Relaxed structures: V8Ni

Films of V8Ni with (100) faces were cut to different thicknesses. Each has the bulk's composition, and bare surfaces. The in-plane lattice was held at the bulk's, and all atoms relaxed.

V8Ni (I4/mmm), relaxed in PBEsol:
{"group": "I4/mmm", "cell": {"a": 8.695, "c": 3.002}, "sites": [["Ni", "2a", 0, 0, 0], ["V", "8h", 0.1671, 0.1671, 0.5], ["V", "8i", 0, 0.33, 0]]}

The (100) surface of V8Ni (I4/mmm), 4.3 Å film, relaxed in PBEsol:
9
Lattice="8.695 0 0 0 3.0018 0 0 0 15.9516" pbc="T T F"
V 0 0 6.657
V 2.849 0 6.712
V 5.846 0 6.712
V 1.455 1.501 7.976
Ni 4.348 1.501 7.976
V 7.24 1.501 7.976
V 2.849 0 9.24
V 5.846 0 9.24
V 0 0 9.295

The (100) surface of V8Ni (I4/mmm), 4.3 Å film, relaxed in r2SCAN:
9
Lattice="8.7496 0 0 0 3.0272 0 0 0 15.9516" pbc="T T F"
V 0 0 6.647
V 2.862 0 6.723
V 5.888 0 6.723
V 1.456 1.514 7.976
Ni 4.375 1.514 7.976
V 7.293 1.514 7.976
V 2.862 0 9.229
V 5.888 0 9.229
V 0 0 9.305

The (100) surface of V8Ni (I4/mmm), 8.7 Å film, relaxed in PBEsol:
18
Lattice="8.695 0 0 0 3.0018 0 0 0 20.2991" pbc="T T F"
V 0 0 6.65
V 3.27 0 6.585
V 5.425 0 6.585
V 1.524 1.501 7.888
V 7.171 1.501 7.888
Ni 4.348 1.501 8.224
V 0 0 9.326
V 2.878 0 9.459
V 5.817 0 9.459
V 1.47 1.501 10.84
V 7.225 1.501 10.84
V 4.348 1.501 10.974
Ni 0 0 12.075
V 2.823 0 12.411
V 5.872 0 12.411
V 4.348 1.501 13.649
V 1.078 1.501 13.714
V 7.617 1.501 13.714

The (100) surface of V8Ni (I4/mmm), 8.7 Å film, relaxed in r2SCAN:
18
Lattice="8.7496 0 0 0 3.0272 0 0 0 20.2991" pbc="T T F"
V 3.431 0 6.51
V 5.319 0 6.51
V 0 0 6.614
V 1.516 1.514 7.865
V 7.234 1.514 7.865
Ni 4.375 1.514 8.267
V 0 0 9.329
V 2.891 0 9.44
V 5.859 0 9.44
V 1.484 1.514 10.859
V 7.266 1.514 10.859
V 4.375 1.514 10.97
Ni 0 0 12.032
V 2.859 0 12.434
V 5.891 0 12.434
V 4.375 1.514 13.685
V 0.944 1.514 13.789
V 7.806 1.514 13.789

The (100) surface of V8Ni (I4/mmm), 13.0 Å film, spin-polarized, relaxed in PBEsol:
27
Lattice="8.695 0 0 0 3.0018 0 0 0 24.6466" pbc="T T F"
V 0 0 6.62
V 2.856 0 6.598
V 5.839 0 6.598
V 1.485 1.501 7.938
V 7.21 1.501 7.938
Ni 4.348 1.501 7.977
V 0 0 9.413
V 2.907 0 9.42
V 5.788 0 9.42
V 1.459 1.501 10.872
V 4.348 1.501 10.866
V 7.236 1.501 10.872
Ni 0 0 12.323
V 2.862 0 12.323
V 5.833 0 12.323
V 1.459 1.501 13.774
V 4.348 1.501 13.78
V 7.236 1.501 13.774
V 0 0 15.233
V 2.907 0 15.227
V 5.788 0 15.227
V 1.485 1.501 16.708
Ni 4.348 1.501 16.67
V 7.21 1.501 16.708
V 0 0 18.026
V 2.856 0 18.049
V 5.839 0 18.049

The (100) surface of V8Ni (I4/mmm), 13.0 Å film, spin-polarized, relaxed in r2SCAN (doubtful):
27
Lattice="8.7496 0 0 0 3.0272 0 0 0 24.6466" pbc="T T F"
V 0 0 6.476
V 2.795 0 6.49
V 5.955 0 6.49
Ni 4.375 1.514 7.928
V 1.462 1.514 7.954
V 7.288 1.514 7.954
V 0 0 9.438
V 2.938 0 9.375
V 5.812 0 9.375
V 1.471 1.514 10.862
V 4.375 1.514 10.857
V 7.279 1.514 10.862
Ni 0 0 12.323
V 2.881 0 12.323
V 5.869 0 12.323
V 1.471 1.514 13.785
V 4.375 1.514 13.789
V 7.279 1.514 13.785
V 0 0 15.209
V 2.938 0 15.272
V 5.812 0 15.272
V 1.462 1.514 16.693
Ni 4.375 1.514 16.719
V 7.288 1.514 16.693
V 0 0 18.17
V 2.795 0 18.157
V 5.955 0 18.157

The (100) surface of V8Ni (I4/mmm), 17.4 Å film, relaxed in PBEsol:
36
Lattice="8.695 0 0 0 3.0018 0 0 0 28.9941" pbc="T T F"
V 0 0 6.573
V 2.864 0 6.655
V 5.831 0 6.655
V 1.484 1.501 7.92
V 7.211 1.501 7.92
Ni 4.348 1.501 8.012
V 0 0 9.39
V 2.905 0 9.439
V 5.79 0 9.439
V 1.455 1.501 10.87
V 4.348 1.501 10.878
V 7.24 1.501 10.87
Ni 0 0 12.309
V 2.866 0 12.319
V 5.829 0 12.319
V 1.453 1.501 13.771
V 4.348 1.501 13.805
V 7.242 1.501 13.771
V 0 0 15.189
V 2.894 0 15.223
V 5.801 0 15.223
V 1.481 1.501 16.675
Ni 4.348 1.501 16.685
V 7.214 1.501 16.675
V 0 0 18.116
V 2.893 0 18.124
V 5.802 0 18.124
V 1.443 1.501 19.555
V 4.348 1.501 19.604
V 7.252 1.501 19.555
Ni 0 0 20.982
V 2.863 0 21.074
V 5.832 0 21.074
V 1.483 1.501 22.339
V 7.212 1.501 22.339
V 4.348 1.501 22.421

The (100) surface of V8Ni (I4/mmm), 17.4 Å film, relaxed in r2SCAN:
36
Lattice="8.7496 0 0 0 3.0272 0 0 0 28.9941" pbc="T T F"
V 0 0 6.49
V 2.82 0 6.639
V 5.93 0 6.639
V 1.478 1.514 7.893
Ni 4.375 1.514 7.921
V 7.272 1.514 7.893
V 0 0 9.371
V 2.93 0 9.403
V 5.819 0 9.403
V 4.375 1.514 10.846
V 1.462 1.514 10.852
V 7.288 1.514 10.852
Ni 0 0 12.301
V 2.888 0 12.302
V 5.861 0 12.302
V 1.462 1.514 13.769
V 4.375 1.514 13.793
V 7.288 1.514 13.769
V 0 0 15.201
V 2.913 0 15.225
V 5.837 0 15.225
V 1.486 1.514 16.692
Ni 4.375 1.514 16.693
V 7.263 1.514 16.692
V 0 0 18.149
V 2.913 0 18.142
V 5.837 0 18.142
V 1.445 1.514 19.591
V 4.375 1.514 19.623
V 7.305 1.514 19.591
Ni 0 0 21.073
V 2.897 0 21.101
V 5.852 0 21.101
V 1.555 1.514 22.355
V 7.194 1.514 22.355
V 4.375 1.514 22.504
